Relaxed structures from a DFT study of Be on Si's site in Si3N4 (P31c)

They can include metastable forms and reference structures, such as a clean host or a free molecule. Learned potentials proposed many of the starting structures, and made any amorphous part.

A periodic cell (BeN96Si71, charge -1, atomic moments summing to 0.7 μB), relaxed in r2SCAN:
168
Lattice="0 13.4278 0 11.6288 6.7139 0 -3.8763 6.7139 -11.2395" pbc="T T T"
Si -1.357 16.862 -11.238
Si 6.369 16.895 -11.222
Si 7.5 19.58 -11.188
N -2.655 8.845 -11.017
N 1.244 11.32 -11.028
N -2.446 13.387 -11.037
N 5.3 13.406 -11.023
N 1.198 15.559 -11.031
N -2.635 18.024 -11.02
N 5.115 18.007 -11.013
N 1.409 20.116 -11.02
N 5.081 22.288 -11.021
N 2.72 9.356 -9.708
N -1.686 11.111 -9.705
N 2.85 13.118 -9.705
N -1.159 16.049 -9.703
N 6.592 16.034 -9.709
N 2.156 17.815 -9.709
N -1.033 19.832 -9.707
N 6.737 19.85 -9.706
N 6.066 24.545 -9.709
Si 1.314 12.31 -9.601
Si -1.638 12.849 -9.603
Si 6.124 12.853 -9.596
N -0.001 13.428 -9.601
N 7.755 13.427 -9.59
Si 0.315 15.128 -9.598
Si 8.057 15.135 -9.601
Si -2.564 19.016 -9.594
Be 5.251 18.993 -9.596
Si 2.236 19.539 -9.599
N 3.869 20.14 -9.597
Si 4.194 21.852 -9.597
N -0.001 8.953 -8.743
N 3.883 15.658 -8.746
N 7.757 22.382 -8.729
Si 7.521 20.667 -8.468
Si -0.229 7.266 -8.433
Si 1.57 9.611 -8.436
Si -1.357 9.987 -8.431
Si 3.662 13.981 -8.431
Si -2.307 16.313 -8.424
Si 5.447 16.373 -8.441
Si 2.545 16.702 -8.434
Si 6.411 23.415 -8.434
N -2.632 8.824 -8.211
N 1.202 11.296 -8.214
N 5.298 13.434 -8.207
N -2.441 13.461 -8.214
N 1.254 15.537 -8.218
N -2.666 18.006 -8.207
N 5.093 18.01 -8.215
N 1.412 20.159 -8.217
N 5.12 22.271 -8.214
N -1.029 7.022 -6.895
N 2.18 9.031 -6.901
N -1.159 10.805 -6.895
N 6.592 10.811 -6.898
N 2.851 13.734 -6.897
N -1.684 15.745 -6.89
N 6.066 15.739 -6.902
N 2.71 17.527 -6.9
N 3.874 20.147 -6.859
N 6.741 20.465 -6.894
Si 2.238 7.295 -6.802
Si 0.31 11.73 -6.789
Si 8.066 11.727 -6.785
N 0.003 13.431 -6.783
N 7.751 13.428 -6.772
Si -1.63 14.009 -6.791
Si 6.12 14.015 -6.79
Si 1.32 14.553 -6.791
Si 9.066 14.553 -6.785
Si 4.216 18.423 -6.846
Si 5.211 21.261 -6.809
N 3.875 11.191 -5.934
N -0.003 17.904 -5.929
N 7.753 17.906 -5.93
Si -0.224 6.162 -5.62
Si 2.524 10.155 -5.622
Si 5.447 10.535 -5.626
Si 3.658 12.879 -5.622
Si -1.353 16.871 -5.614
Si 6.392 16.874 -5.636
Si 1.573 17.252 -5.628
Si 9.321 17.251 -5.618
Si 7.532 19.597 -5.628
N 1.423 6.691 -5.413
N 5.078 8.846 -5.418
N 1.245 11.314 -5.404
N 8.996 11.318 -5.398
N 5.301 13.406 -5.399
N 1.206 15.564 -5.403
N 8.96 15.562 -5.395
N 5.113 18.034 -5.41
N 9.18 20.116 -5.403
N -1.161 2.624 -4.082
N -1.028 6.407 -4.085
N 2.716 9.333 -4.09
N 6.06 11.112 -4.091
N 2.85 13.12 -4.087
N 6.591 16.054 -4.091
N 2.184 17.825 -4.09
N 9.938 17.824 -4.084
N 6.727 19.836 -4.089
Si 2.244 6.131 -3.989
N 3.875 6.715 -4.008
Si 4.192 8.417 -3.989
Si 1.316 12.304 -3.978
Si 9.068 12.302 -3.966
Si 6.119 12.846 -3.972
N 0 13.428 -3.973
Si 0.311 15.132 -3.977
Si 8.062 15.135 -3.969
Si 5.194 19.018 -3.992
Si 9.998 19.561 -3.977
N 7.75 13.43 -3.943
N -0.003 8.948 -3.123
N 7.754 8.951 -3.118
N 3.876 15.665 -3.124
Si -0.223 7.258 -2.801
Si 7.532 7.264 -2.811
Si 1.569 9.599 -2.81
Si 9.326 9.611 -2.796
Si 6.406 9.992 -2.808
Si 3.653 13.978 -2.809
Si 5.447 16.322 -2.816
Si 2.524 16.703 -2.81
Si 10.274 16.695 -2.807
N 1.427 6.739 -2.606
N 5.124 8.825 -2.603
N 1.206 11.289 -2.593
N 8.94 11.294 -2.59
N 5.299 13.453 -2.586
N 1.249 15.539 -2.594
N 8.995 15.535 -2.58
N 5.082 18.009 -2.6
N 9.175 20.161 -2.591
N 2.717 4.091 -1.277
N 6.725 7.022 -1.277
N 2.183 9.023 -1.278
N 9.953 9.026 -1.279
N 6.577 10.815 -1.282
N 2.845 13.732 -1.28
N 10.606 13.726 -1.275
N 6.058 15.746 -1.278
N 10.468 17.521 -1.278
Si 4.186 5.012 -1.175
N 3.876 6.713 -1.184
Si 2.239 7.284 -1.17
Si 10.002 7.302 -1.167
Si 5.191 7.834 -1.176
Si 0.312 11.725 -1.167
N 0.001 13.425 -1.164
Si 6.114 14.012 -1.155
Si 1.314 14.553 -1.164
Si 8.084 11.696 -1.109
N 7.747 13.426 -1.087
Si 9.086 14.54 -1.146
N -0.002 4.469 -0.315
N 3.865 11.186 -0.319
N 7.753 17.91 -0.318
Si 1.559 3.828 0.001
Si 7.532 6.169 0.001
Si 5.439 10.532 -0.007
Si 3.644 12.871 -0.002
Si 6.402 16.877 -0.004
Si 9.324 17.258 0.001

A periodic cell (BeN48Si35, net moment 2 μB), relaxed in HSE06:
84
Lattice="3.8763 -6.7139 5.6197 -7.7525 0 5.6197 -3.8763 -6.7139 -5.6197" pbc="T T T"
N -3.875 -6.716 -3.94
N -2.696 -8.856 -2.594
N -6.33 -6.698 -2.581
N -2.624 -4.612 -2.584
N -1.672 -11.115 -1.28
N -5.048 -9.331 -1.279
N -8.786 -6.416 -1.278
N -1.034 -6.409 -1.274
N -5.563 -4.402 -1.28
N -1.158 -2.618 -1.274
Si -5.525 -6.126 -1.154
Si -2.566 -5.593 -1.152
Si -3.546 -8.445 -1.113
N -3.888 -6.717 -1.063
Si -1.393 -9.979 0.031
Si -6.191 -9.608 -0.009
Si -7.994 -7.275 -0.001
Si -0.208 -7.285 -0.038
Si -5.24 -3.255 -0.024
Si -2.301 -2.876 0.002
N -2.624 -8.839 0.218
N -6.352 -6.745 0.221
N -2.656 -4.572 0.228
N -1.162 -10.833 1.537
N -5.593 -9.043 1.531
N -8.791 -7.025 1.537
N -1.024 -6.983 1.525
N -5.041 -4.062 1.524
N -1.682 -2.309 1.531
Si 0.309 -11.725 1.646
Be -2.588 -7.903 1.621
Si -10.321 -7.845 1.649
Si -5.545 -7.323 1.636
N -3.889 -6.709 1.627
Si -3.573 -4.973 1.64
Si -1.631 -0.573 1.653
N -3.87 -11.198 2.502
N -7.755 -4.475 2.503
N 0.003 -4.474 2.496
Si -4.096 -12.874 2.815
Si -2.307 -10.49 2.804
Si -5.205 -10.155 2.811
Si -7.988 -6.156 2.804
Si -6.186 -3.815 2.804
Si 1.583 -3.819 2.819
Si -9.103 -3.44 2.818
Si -1.34 -3.424 2.811
Si -0.194 -6.14 2.855
N -6.494 -11.317 3.02
N -2.637 -8.839 3.011
N -6.346 -6.694 3.019
N 1.432 -6.697 3.024
N -2.614 -4.601 3.012
N -6.558 -2.133 3.019
N -5.039 -9.326 4.341
N -3.875 -6.711 4.346
N -5.57 -4.4 4.333
Si -6.432 -12.301 4.45
Si -3.53 -8.432 4.382
N -1.011 -6.389 4.361
Si -5.509 -6.134 4.429
Si -2.553 -5.591 4.432
Si -7.438 -1.698 4.45
Si 2.256 -6.13 4.458
N 0.004 -8.949 5.31
N -3.887 -2.243 5.305
N -7.75 -8.965 5.369
Si -6.163 -9.613 5.629
Si -0.218 -7.267 5.633
Si -5.231 -3.278 5.617
N -6.532 -11.299 5.845
N -2.633 -8.802 5.82
N -6.315 -6.752 5.814
N 1.43 -6.745 5.838
N -2.69 -4.582 5.818
N -6.505 -2.111 5.833
N -5.556 -9.029 7.161
Si -5.499 -7.296 7.248
N -1.025 -7.021 7.158
N -3.875 -6.707 7.235
N -5.038 -4.094 7.151
Si -2.56 -7.834 7.251
Si -3.56 -5.006 7.259
N -3.871 -6.712 10.078

A periodic cell (BeN48Si35, charge -1, net moment 1 μB), relaxed in HSE06:
84
Lattice="3.8763 -6.7139 5.6197 -7.7525 0 5.6197 -3.8763 -6.7139 -5.6197" pbc="T T T"
N -3.876 -6.714 -3.943
N -2.69 -8.851 -2.591
N -6.331 -6.702 -2.583
N -2.625 -4.614 -2.583
N -1.664 -11.111 -1.273
N -5.049 -9.32 -1.279
N -8.783 -6.414 -1.279
N -1.024 -6.413 -1.274
N -5.567 -4.404 -1.281
N -1.159 -2.62 -1.279
Si -5.518 -6.127 -1.16
Si -3.539 -8.443 -1.109
N -3.881 -6.714 -1.07
Si -2.544 -5.599 -1.147
Si -1.379 -9.958 0.025
Si -6.19 -9.61 -0.011
Si -7.989 -7.275 0
Si -5.238 -3.259 -0.021
Si -2.307 -2.874 0
Si -0.257 -7.277 0.053
N -2.63 -8.842 0.225
N -6.343 -6.751 0.217
N -2.674 -4.56 0.216
N -1.158 -10.824 1.537
N -5.595 -9.045 1.529
N -8.785 -7.026 1.535
N -1.016 -6.996 1.535
N -5.038 -4.072 1.522
N -1.683 -2.311 1.531
Si 0.309 -11.72 1.646
Be -2.5 -7.861 1.643
Si -5.525 -7.323 1.637
N -3.876 -6.717 1.636
Si -3.558 -4.987 1.639
Si -1.631 -0.577 1.648
Si -10.318 -7.844 1.653
N -3.868 -11.201 2.498
N -7.755 -4.477 2.499
N 0.01 -4.471 2.52
Si -4.095 -12.874 2.81
Si -2.308 -10.481 2.8
Si -5.2 -10.152 2.811
Si -7.986 -6.164 2.816
Si -0.231 -6.182 2.776
Si -6.184 -3.823 2.801
Si 1.575 -3.825 2.83
Si -9.107 -3.445 2.809
Si -1.33 -3.434 2.814
N -6.488 -11.323 3.016
N -2.669 -8.847 3.021
N -6.337 -6.687 3.012
N 1.438 -6.675 3.024
N -2.626 -4.585 3.02
N -6.556 -2.137 3.021
N -5.044 -9.331 4.344
N -1.011 -6.389 4.348
N -5.575 -4.401 4.337
Si -3.541 -8.434 4.392
N -3.878 -6.708 4.357
Si -5.519 -6.141 4.44
Si 2.25 -6.122 4.449
Si -2.544 -5.594 4.427
Si -6.434 -12.299 4.453
Si -7.44 -1.699 4.45
N -7.752 -8.957 5.317
N -0.001 -8.944 5.31
N -3.888 -2.244 5.304
Si -6.19 -9.597 5.619
Si -0.221 -7.256 5.615
Si -5.233 -3.28 5.622
N -6.536 -11.295 5.843
N -2.638 -8.813 5.828
N -6.321 -6.759 5.816
N 1.43 -6.744 5.835
N -2.689 -4.584 5.819
N -6.506 -2.111 5.835
N -5.563 -9.03 7.158
Si -2.563 -7.836 7.25
N -1.027 -7.023 7.154
N -3.878 -6.713 7.236
N -5.036 -4.091 7.155
Si -5.516 -7.292 7.253
Si -3.562 -5.011 7.258
N -3.871 -6.713 10.079

A periodic cell (BeN48Si35, charge -2), relaxed in HSE06:
84
Lattice="3.8763 -6.7139 5.6197 -7.7525 0 5.6197 -3.8763 -6.7139 -5.6197" pbc="T T T"
N -3.876 -6.712 -3.989
N -2.685 -8.853 -2.605
N -6.335 -6.702 -2.596
N -2.624 -4.611 -2.595
N -1.664 -11.113 -1.276
N -5.054 -9.318 -1.281
N -8.78 -6.411 -1.277
N -1.027 -6.412 -1.272
N -5.562 -4.403 -1.278
N -1.162 -2.622 -1.276
N -3.88 -6.717 -1.193
Si -5.502 -6.134 -1.172
Si -2.56 -5.608 -1.158
Si -3.543 -8.426 -1.126
Si -1.39 -9.949 0.021
Si -6.182 -9.599 0.002
Si -7.972 -7.269 0.003
Si -5.231 -3.272 -0.003
Si -2.312 -2.895 0.004
Si -0.264 -7.273 0.06
N -2.638 -8.836 0.211
N -6.337 -6.744 0.206
N -2.675 -4.573 0.21
N -1.159 -10.816 1.534
N -5.595 -9.028 1.536
N -8.784 -7.024 1.533
N -1.022 -7.009 1.543
N -5.026 -4.071 1.537
N -1.683 -2.314 1.528
Si 0.306 -11.719 1.638
Si -10.318 -7.841 1.644
Be -2.558 -7.831 1.644
Si -5.459 -7.281 1.633
N -3.889 -6.71 1.638
Si -3.566 -5.069 1.637
Si -1.629 -0.579 1.641
N -3.868 -11.192 2.503
N -7.753 -4.483 2.505
N 0.002 -4.473 2.522
Si -4.094 -12.868 2.809
Si -2.304 -10.472 2.808
Si -5.203 -10.137 2.807
Si -7.973 -6.177 2.824
Si -0.242 -6.185 2.778
Si -6.176 -3.832 2.803
Si 1.568 -3.825 2.826
Si -9.104 -3.448 2.81
Si -1.349 -3.44 2.818
N -6.49 -11.317 3.018
N -2.666 -8.842 3.029
N -6.335 -6.696 3.019
N 1.432 -6.68 3.025
N -2.634 -4.588 3.022
N -6.55 -2.139 3.024
N -5.038 -9.329 4.347
N -5.573 -4.407 4.344
Si -6.432 -12.298 4.449
Si -3.534 -8.417 4.401
N -1.016 -6.386 4.353
Si -5.507 -6.155 4.444
Si 2.248 -6.123 4.446
Si -2.561 -5.596 4.431
Si -7.441 -1.702 4.447
N -3.875 -6.711 4.469
N -7.755 -8.955 5.318
N 0 -8.945 5.312
N -3.887 -2.242 5.307
Si -6.189 -9.591 5.615
Si -0.225 -7.257 5.613
Si -5.228 -3.283 5.62
N -6.534 -11.292 5.838
N -2.633 -8.825 5.837
N -6.327 -6.755 5.825
N 1.426 -6.74 5.832
N -2.68 -4.576 5.825
N -6.506 -2.115 5.83
N -5.561 -9.032 7.157
N -1.026 -7.021 7.155
N -5.035 -4.09 7.158
Si -2.563 -7.839 7.252
Si -5.515 -7.291 7.255
N -3.876 -6.712 7.272
Si -3.557 -5.01 7.258
N -3.871 -6.714 10.075

A periodic cell (BeN48Si35, net moment 2 μB), relaxed in DD-RSH-CAM:
84
Lattice="3.8763 -6.7139 5.6197 -7.7525 0 5.6197 -3.8763 -6.7139 -5.6197" pbc="T T T"
N -3.876 -6.715 -3.95
N -2.702 -8.853 -2.604
N -6.327 -6.689 -2.589
N -2.618 -4.619 -2.591
N -1.671 -11.115 -1.278
N -5.05 -9.331 -1.276
N -8.784 -6.414 -1.276
N -1.031 -6.411 -1.272
N -5.562 -4.403 -1.273
N -1.159 -2.618 -1.271
Si -5.52 -6.127 -1.159
Si -2.565 -5.596 -1.154
Si -3.546 -8.442 -1.121
N -3.886 -6.718 -1.073
Si -1.389 -9.975 0.03
Si -6.194 -9.61 -0.007
Si -7.993 -7.275 0
Si -0.204 -7.286 -0.037
Si -5.238 -3.255 -0.018
Si -2.301 -2.875 0.006
N -2.619 -8.835 0.205
N -6.348 -6.755 0.212
N -2.666 -4.569 0.221
N -1.163 -10.829 1.538
N -5.594 -9.045 1.533
N -8.787 -7.021 1.537
N -1.018 -6.99 1.531
N -5.04 -4.061 1.529
N -1.682 -2.31 1.535
Si 0.307 -11.725 1.642
Be -2.584 -7.909 1.625
Si -10.319 -7.84 1.644
Si -5.556 -7.326 1.634
N -3.894 -6.707 1.628
Si -3.571 -4.964 1.638
Si -1.629 -0.574 1.649
N -3.872 -11.197 2.517
N -7.755 -4.473 2.517
N 0.006 -4.47 2.516
Si -4.095 -12.873 2.818
Si -2.308 -10.498 2.809
Si -5.21 -10.159 2.814
Si -7.988 -6.153 2.807
Si -6.187 -3.815 2.809
Si 1.583 -3.815 2.823
Si -9.103 -3.441 2.822
Si -1.338 -3.425 2.815
Si -0.191 -6.133 2.858
N -6.492 -11.328 3.014
N -2.657 -8.853 3.014
N -6.344 -6.684 3.014
N 1.434 -6.686 3.018
N -2.608 -4.608 3.007
N -6.566 -2.135 3.015
N -5.042 -9.33 4.342
N -3.875 -6.711 4.344
N -5.569 -4.399 4.336
Si -6.432 -12.303 4.448
Si -3.535 -8.431 4.387
N -1.009 -6.39 4.361
Si -5.506 -6.133 4.427
Si -2.554 -5.594 4.428
Si -7.439 -1.696 4.447
Si 2.258 -6.129 4.455
N 0.004 -8.949 5.326
N -3.887 -2.243 5.32
N -7.749 -8.962 5.376
Si -6.167 -9.611 5.631
Si -0.216 -7.267 5.634
Si -5.23 -3.276 5.621
N -6.542 -11.296 5.838
N -2.625 -8.797 5.817
N -6.309 -6.762 5.806
N 1.433 -6.753 5.831
N -2.699 -4.583 5.812
N -6.497 -2.103 5.826
N -5.558 -9.031 7.163
Si -2.56 -7.833 7.25
Si -5.499 -7.296 7.246
N -1.024 -7.02 7.159
N -3.876 -6.709 7.232
N -5.039 -4.092 7.154
Si -3.563 -5.009 7.255
N -3.872 -6.712 10.074

A periodic cell (BeN48Si35, charge -1, net moment 1 μB), relaxed in DD-RSH-CAM:
84
Lattice="3.8763 -6.7139 5.6197 -7.7525 0 5.6197 -3.8763 -6.7139 -5.6197" pbc="T T T"
N -3.876 -6.713 -3.95
N -2.704 -8.853 -2.597
N -6.326 -6.692 -2.587
N -2.616 -4.623 -2.588
N -1.661 -11.114 -1.274
N -5.051 -9.322 -1.276
N -8.784 -6.416 -1.276
N -1.027 -6.414 -1.272
N -5.565 -4.402 -1.273
N -1.161 -2.616 -1.273
Si -5.512 -6.127 -1.159
Si -3.54 -8.44 -1.108
N -3.882 -6.714 -1.067
Si -2.55 -5.601 -1.144
Si -1.373 -9.96 0.023
Si -6.192 -9.611 -0.009
Si -7.992 -7.277 0.002
Si -5.235 -3.257 -0.014
Si -2.309 -2.87 0.003
Si -0.25 -7.277 0.052
N -2.618 -8.843 0.213
N -6.346 -6.758 0.21
N -2.682 -4.554 0.213
N -1.157 -10.824 1.537
N -5.599 -9.043 1.533
N -8.788 -7.026 1.537
N -1.002 -7 1.536
N -5.038 -4.063 1.534
N -1.684 -2.308 1.532
Si 0.309 -11.721 1.644
Be -2.483 -7.88 1.643
Si -5.544 -7.323 1.634
N -3.879 -6.713 1.634
Si -3.559 -4.968 1.637
Si -1.63 -0.574 1.647
Si -10.322 -7.844 1.651
N -3.871 -11.202 2.515
N -7.76 -4.478 2.518
N 0.008 -4.471 2.535
Si -4.094 -12.874 2.816
Si -2.308 -10.494 2.804
Si -5.204 -10.156 2.812
Si -7.991 -6.163 2.821
Si -0.227 -6.18 2.776
Si -6.192 -3.821 2.809
Si 1.572 -3.825 2.833
Si -9.108 -3.442 2.817
Si -1.327 -3.43 2.816
N -6.486 -11.333 3.01
N -2.678 -8.866 3.021
N -6.34 -6.679 3.006
N 1.443 -6.667 3.015
N -2.62 -4.585 3.012
N -6.565 -2.135 3.014
N -5.041 -9.335 4.342
N -3.879 -6.709 4.343
N -1.013 -6.387 4.346
N -5.577 -4.401 4.34
Si -6.435 -12.3 4.45
Si -3.54 -8.431 4.387
Si -5.514 -6.143 4.434
Si 2.251 -6.123 4.444
Si -2.55 -5.597 4.418
Si -7.44 -1.697 4.446
N -7.748 -8.957 5.332
N -0.002 -8.938 5.326
N -3.89 -2.245 5.322
Si -6.187 -9.597 5.619
Si -0.223 -7.251 5.616
Si -5.234 -3.281 5.625
N -6.544 -11.293 5.837
N -2.629 -8.804 5.82
N -6.31 -6.77 5.808
N 1.433 -6.753 5.829
N -2.7 -4.583 5.807
N -6.498 -2.102 5.827
N -5.562 -9.034 7.158
Si -2.561 -7.834 7.245
Si -5.511 -7.294 7.25
N -1.024 -7.019 7.155
N -3.875 -6.712 7.233
N -5.039 -4.092 7.158
Si -3.563 -5.011 7.252
N -3.871 -6.713 10.075

A periodic cell (BeN48Si35, charge -2), relaxed in DD-RSH-CAM:
84
Lattice="3.8763 -6.7139 5.6197 -7.7525 0 5.6197 -3.8763 -6.7139 -5.6197" pbc="T T T"
N -3.877 -6.713 -3.992
N -2.696 -8.857 -2.614
N -6.331 -6.692 -2.602
N -2.619 -4.616 -2.603
N -1.663 -11.109 -1.273
N -5.051 -9.32 -1.279
N -8.782 -6.417 -1.276
N -1.028 -6.415 -1.273
N -5.56 -4.405 -1.274
N -1.165 -2.62 -1.274
N -3.88 -6.717 -1.196
Si -5.502 -6.136 -1.172
Si -2.561 -5.608 -1.162
Si -3.541 -8.425 -1.13
Si -1.385 -9.947 0.025
Si -6.182 -9.598 0.004
Si -7.973 -7.272 0.006
Si -5.231 -3.271 -0.001
Si -2.314 -2.893 0.009
Si -0.261 -7.272 0.06
N -2.627 -8.831 0.199
N -6.336 -6.758 0.201
N -2.688 -4.569 0.202
N -1.166 -10.817 1.539
N -5.59 -9.033 1.536
N -8.784 -7.019 1.535
N -1.012 -7 1.542
N -5.033 -4.074 1.535
N -1.681 -2.316 1.532
Si 0.301 -11.719 1.635
Si -10.317 -7.839 1.64
Be -2.557 -7.828 1.642
Si -5.458 -7.284 1.631
N -3.893 -6.704 1.634
Si -3.569 -5.066 1.635
Si -1.63 -0.58 1.636
N -3.87 -11.195 2.515
N -7.753 -4.48 2.517
N 0.004 -4.472 2.534
Si -4.093 -12.868 2.814
Si -2.309 -10.474 2.816
Si -5.198 -10.137 2.813
Si -7.974 -6.171 2.827
Si -0.241 -6.181 2.782
Si -6.177 -3.834 2.807
Si 1.568 -3.827 2.828
Si -9.103 -3.448 2.814
Si -1.347 -3.444 2.822
N -6.48 -11.324 3.012
N -2.677 -8.848 3.028
N -6.334 -6.685 3.011
N 1.435 -6.667 3.02
N -2.626 -4.598 3.016
N -6.563 -2.145 3.019
N -5.57 -4.404 4.346
Si -6.432 -12.3 4.447
N -5.044 -9.327 4.353
Si -3.536 -8.418 4.401
N -1.015 -6.393 4.355
Si -5.505 -6.154 4.439
Si 2.25 -6.12 4.443
Si -2.559 -5.598 4.429
Si -7.443 -1.701 4.445
N -3.874 -6.712 4.465
N -7.753 -8.953 5.331
N 0 -8.947 5.324
N -3.885 -2.242 5.319
Si -6.192 -9.59 5.622
Si -0.226 -7.263 5.619
Si -5.225 -3.28 5.623
N -6.545 -11.288 5.831
N -2.627 -8.817 5.833
N -6.321 -6.765 5.817
N 1.428 -6.751 5.823
N -2.689 -4.574 5.82
N -6.498 -2.108 5.823
N -5.561 -9.03 7.162
N -1.027 -7.019 7.159
N -5.038 -4.095 7.157
Si -2.563 -7.839 7.252
Si -5.513 -7.288 7.253
N -3.874 -6.712 7.269
Si -3.558 -5.011 7.257
N -3.872 -6.714 10.071
